Relaxed structures: Nb7Co6

Hydrostatic pressure was applied to Nb7Co6. The atoms and the lattice relaxed at each pressure.

Nb7Co6 (R-3m), at 4 GPa, relaxed in r2SCAN (VASP):
{"group": "R-3m", "cell": {"a": 4.923, "c": 25.705}, "sites": [["Co", "18h", 0.0084, 0.5042, 0.4117], ["Nb", "3a", 0, 0, 0], ["Nb", "6c", 0, 0, 0.166], ["Nb", "6c", 0, 0, 0.3467], ["Nb", "6c", 0, 0, 0.4501]]}

Nb7Co6 (R-3m), at 4 GPa, relaxed in PBEsol (VASP):
{"group": "R-3m", "cell": {"a": 4.884, "c": 25.605}, "sites": [["Co", "18h", 0.0081, 0.504, 0.4117], ["Nb", "3a", 0, 0, 0], ["Nb", "6c", 0, 0, 0.1661], ["Nb", "6c", 0, 0, 0.3468], ["Nb", "6c", 0, 0, 0.4502]]}

Nb7Co6 (R-3m), at 8 GPa, relaxed in r2SCAN (VASP):
{"group": "R-3m", "cell": {"a": 4.896, "c": 25.574}, "sites": [["Co", "18h", 0.0084, 0.5042, 0.4116], ["Nb", "3a", 0, 0, 0], ["Nb", "6c", 0, 0, 0.166], ["Nb", "6c", 0, 0, 0.3469], ["Nb", "6c", 0, 0, 0.4502]]}

Nb7Co6 (R-3m), at 8 GPa, relaxed in PBEsol (VASP):
{"group": "R-3m", "cell": {"a": 4.859, "c": 25.479}, "sites": [["Co", "18h", 0.008, 0.504, 0.4117], ["Nb", "3a", 0, 0, 0], ["Nb", "6c", 0, 0, 0.1661], ["Nb", "6c", 0, 0, 0.3469], ["Nb", "6c", 0, 0, 0.4503]]}

Nb7Co6 (R-3m), at 12 GPa, relaxed in r2SCAN (VASP):
{"group": "R-3m", "cell": {"a": 4.871, "c": 25.453}, "sites": [["Co", "18h", 0.0084, 0.5042, 0.4116], ["Nb", "3a", 0, 0, 0], ["Nb", "6c", 0, 0, 0.166], ["Nb", "6c", 0, 0, 0.347], ["Nb", "6c", 0, 0, 0.4503]]}

Nb7Co6 (R-3m), at 12 GPa, relaxed in PBEsol (VASP):
{"group": "R-3m", "cell": {"a": 4.834, "c": 25.361}, "sites": [["Co", "18h", 0.008, 0.504, 0.4117], ["Nb", "3a", 0, 0, 0], ["Nb", "6c", 0, 0, 0.166], ["Nb", "6c", 0, 0, 0.347], ["Nb", "6c", 0, 0, 0.4504]]}

Nb7Co6 (R-3m), at 16 GPa, relaxed in r2SCAN (VASP):
{"group": "R-3m", "cell": {"a": 4.847, "c": 25.339}, "sites": [["Co", "18h", 0.0084, 0.5042, 0.4116], ["Nb", "3a", 0, 0, 0], ["Nb", "6c", 0, 0, 0.166], ["Nb", "6c", 0, 0, 0.3472], ["Nb", "6c", 0, 0, 0.4504]]}

Nb7Co6 (R-3m), at 16 GPa, relaxed in PBEsol (VASP):
{"group": "R-3m", "cell": {"a": 4.811, "c": 25.249}, "sites": [["Co", "18h", 0.008, 0.504, 0.4117], ["Nb", "3a", 0, 0, 0], ["Nb", "6c", 0, 0, 0.166], ["Nb", "6c", 0, 0, 0.3471], ["Nb", "6c", 0, 0, 0.4505]]}
